Relaxed structures: NbPt4Se8Te2

Biaxial strain was applied to NbPt4Se8Te2 in the (0001) plane. Positive strain is tensile. Indices refer to the conventional cell of the ordered crystal (P3m1). The atoms and the rest of the lattice relaxed, so that the only stress is the imposed one.

NbPt4Se8Te2 (P3m1), +0.8% biaxial strain in the (0001) plane, relaxed in r2SCAN+D3(BJ):
{"group": "P3m1", "cell": {"a": 3.762, "c": 27.473}, "sites": [["Nb", "1a", 0, 0, 0.0082], ["Pt", "1a", 0, 0, 0.2104], ["Pt", "1a", 0, 0, 0.3972], ["Pt", "1a", 0, 0, 0.6027], ["Pt", "1a", 0, 0, 0.7872], ["Se", "1b", "1/3", "2/3", 0.0626], ["Se", "1b", "1/3", "2/3", 0.2567], ["Se", "1b", "1/3", "2/3", 0.4438], ["Se", "1b", "1/3", "2/3", 0.6508], ["Se", "1b", "1/3", "2/3", 0.8339], ["Se", "1c", "2/3", "1/3", 0.1637], ["Se", "1c", "2/3", "1/3", 0.3505], ["Se", "1c", "2/3", "1/3", 0.7408], ["Te", "1c", "2/3", "1/3", 0.5493], ["Te", "1c", "2/3", "1/3", 0.9423]]}

NbPt4Se8Te2 (P3m1), +0.8% biaxial strain in the (0001) plane, relaxed in rVV10:
{"group": "P3m1", "cell": {"a": 3.852, "c": 27.267}, "sites": [["Nb", "1a", 0, 0, 0.008], ["Pt", "1a", 0, 0, 0.2109], ["Pt", "1a", 0, 0, 0.3983], ["Pt", "1a", 0, 0, 0.6009], ["Pt", "1a", 0, 0, 0.7878], ["Se", "1b", "1/3", "2/3", 0.0631], ["Se", "1b", "1/3", "2/3", 0.2584], ["Se", "1b", "1/3", "2/3", 0.4461], ["Se", "1b", "1/3", "2/3", 0.6504], ["Se", "1b", "1/3", "2/3", 0.8357], ["Se", "1c", "2/3", "1/3", 0.1629], ["Se", "1c", "2/3", "1/3", 0.3502], ["Se", "1c", "2/3", "1/3", 0.7401], ["Te", "1c", "2/3", "1/3", 0.5463], ["Te", "1c", "2/3", "1/3", 0.9409]]}

NbPt4Se8Te2 (P3m1), +1.6% biaxial strain in the (0001) plane, relaxed in r2SCAN+D3(BJ):
{"group": "P3m1", "cell": {"a": 3.792, "c": 27.054}, "sites": [["Nb", "1a", 0, 0, 0.008], ["Pt", "1a", 0, 0, 0.2116], ["Pt", "1a", 0, 0, 0.3981], ["Pt", "1a", 0, 0, 0.6014], ["Pt", "1a", 0, 0, 0.7866], ["Se", "1b", "1/3", "2/3", 0.0628], ["Se", "1b", "1/3", "2/3", 0.258], ["Se", "1b", "1/3", "2/3", 0.4448], ["Se", "1b", "1/3", "2/3", 0.6498], ["Se", "1b", "1/3", "2/3", 0.8334], ["Se", "1c", "2/3", "1/3", 0.1647], ["Se", "1c", "2/3", "1/3", 0.3513], ["Se", "1c", "2/3", "1/3", 0.74], ["Te", "1c", "2/3", "1/3", 0.548], ["Te", "1c", "2/3", "1/3", 0.9416]]}

NbPt4Se8Te2 (P3m1), +1.6% biaxial strain in the (0001) plane, relaxed in rVV10:
{"group": "P3m1", "cell": {"a": 3.883, "c": 26.934}, "sites": [["Nb", "1a", 0, 0, 0.0078], ["Pt", "1a", 0, 0, 0.2113], ["Pt", "1a", 0, 0, 0.3987], ["Pt", "1a", 0, 0, 0.6003], ["Pt", "1a", 0, 0, 0.7877], ["Se", "1b", "1/3", "2/3", 0.0631], ["Se", "1b", "1/3", "2/3", 0.2589], ["Se", "1b", "1/3", "2/3", 0.4465], ["Se", "1b", "1/3", "2/3", 0.65], ["Se", "1b", "1/3", "2/3", 0.8356], ["Se", "1c", "2/3", "1/3", 0.1634], ["Se", "1c", "2/3", "1/3", 0.3505], ["Se", "1c", "2/3", "1/3", 0.7399], ["Te", "1c", "2/3", "1/3", 0.5458], ["Te", "1c", "2/3", "1/3", 0.9404]]}

NbPt4Se8Te2 (P3m1), +2.4% biaxial strain in the (0001) plane, relaxed in r2SCAN+D3(BJ):
{"group": "P3m1", "cell": {"a": 3.822, "c": 26.674}, "sites": [["Nb", "1a", 0, 0, 0.0078], ["Pt", "1a", 0, 0, 0.2126], ["Pt", "1a", 0, 0, 0.3989], ["Pt", "1a", 0, 0, 0.6003], ["Pt", "1a", 0, 0, 0.7861], ["Se", "1b", "1/3", "2/3", 0.0629], ["Se", "1b", "1/3", "2/3", 0.2591], ["Se", "1b", "1/3", "2/3", 0.4456], ["Se", "1b", "1/3", "2/3", 0.6489], ["Se", "1b", "1/3", "2/3", 0.833], ["Se", "1c", "2/3", "1/3", 0.1656], ["Se", "1c", "2/3", "1/3", 0.3519], ["Se", "1c", "2/3", "1/3", 0.7394], ["Te", "1c", "2/3", "1/3", 0.5469], ["Te", "1c", "2/3", "1/3", 0.941]]}

NbPt4Se8Te2 (P3m1), +2.4% biaxial strain in the (0001) plane, relaxed in rVV10:
{"group": "P3m1", "cell": {"a": 3.914, "c": 26.631}, "sites": [["Nb", "1a", 0, 0, 0.0077], ["Pt", "1a", 0, 0, 0.2118], ["Pt", "1a", 0, 0, 0.399], ["Pt", "1a", 0, 0, 0.5999], ["Pt", "1a", 0, 0, 0.7876], ["Se", "1b", "1/3", "2/3", 0.063], ["Se", "1b", "1/3", "2/3", 0.2593], ["Se", "1b", "1/3", "2/3", 0.4467], ["Se", "1b", "1/3", "2/3", 0.6496], ["Se", "1b", "1/3", "2/3", 0.8353], ["Se", "1c", "2/3", "1/3", 0.1639], ["Se", "1c", "2/3", "1/3", 0.3508], ["Se", "1c", "2/3", "1/3", 0.7397], ["Te", "1c", "2/3", "1/3", 0.5455], ["Te", "1c", "2/3", "1/3", 0.94]]}

NbPt4Se8Te2 (P3m1), +2.4% biaxial strain in the (0001) plane, other dimensions held, relaxed in r2SCAN+D3(BJ):
{"group": "P3m1", "cell": {"a": 3.822, "c": 27.895}, "sites": [["Nb", "1a", 0, 0, 0.0087], ["Pt", "1a", 0, 0, 0.2115], ["Pt", "1a", 0, 0, 0.3973], ["Pt", "1a", 0, 0, 0.6021], ["Pt", "1a", 0, 0, 0.7859], ["Se", "1b", "1/3", "2/3", 0.0615], ["Se", "1b", "1/3", "2/3", 0.2563], ["Se", "1b", "1/3", "2/3", 0.4423], ["Se", "1b", "1/3", "2/3", 0.6489], ["Se", "1b", "1/3", "2/3", 0.8311], ["Se", "1c", "2/3", "1/3", 0.1663], ["Se", "1c", "2/3", "1/3", 0.3522], ["Se", "1c", "2/3", "1/3", 0.7411], ["Te", "1c", "2/3", "1/3", 0.5507], ["Te", "1c", "2/3", "1/3", 0.9443]]}

NbPt4Se8Te2 (P3m1), +2.4% biaxial strain in the (0001) plane, other dimensions held, relaxed in rVV10:
{"group": "P3m1", "cell": {"a": 3.914, "c": 27.61}, "sites": [["Nb", "1a", 0, 0, 0.008], ["Pt", "1a", 0, 0, 0.2118], ["Pt", "1a", 0, 0, 0.3986], ["Pt", "1a", 0, 0, 0.6006], ["Pt", "1a", 0, 0, 0.7867], ["Se", "1b", "1/3", "2/3", 0.0615], ["Se", "1b", "1/3", "2/3", 0.2579], ["Se", "1b", "1/3", "2/3", 0.4449], ["Se", "1b", "1/3", "2/3", 0.6489], ["Se", "1b", "1/3", "2/3", 0.8332], ["Se", "1c", "2/3", "1/3", 0.1653], ["Se", "1c", "2/3", "1/3", 0.3519], ["Se", "1c", "2/3", "1/3", 0.7404], ["Te", "1c", "2/3", "1/3", 0.5479], ["Te", "1c", "2/3", "1/3", 0.9422]]}
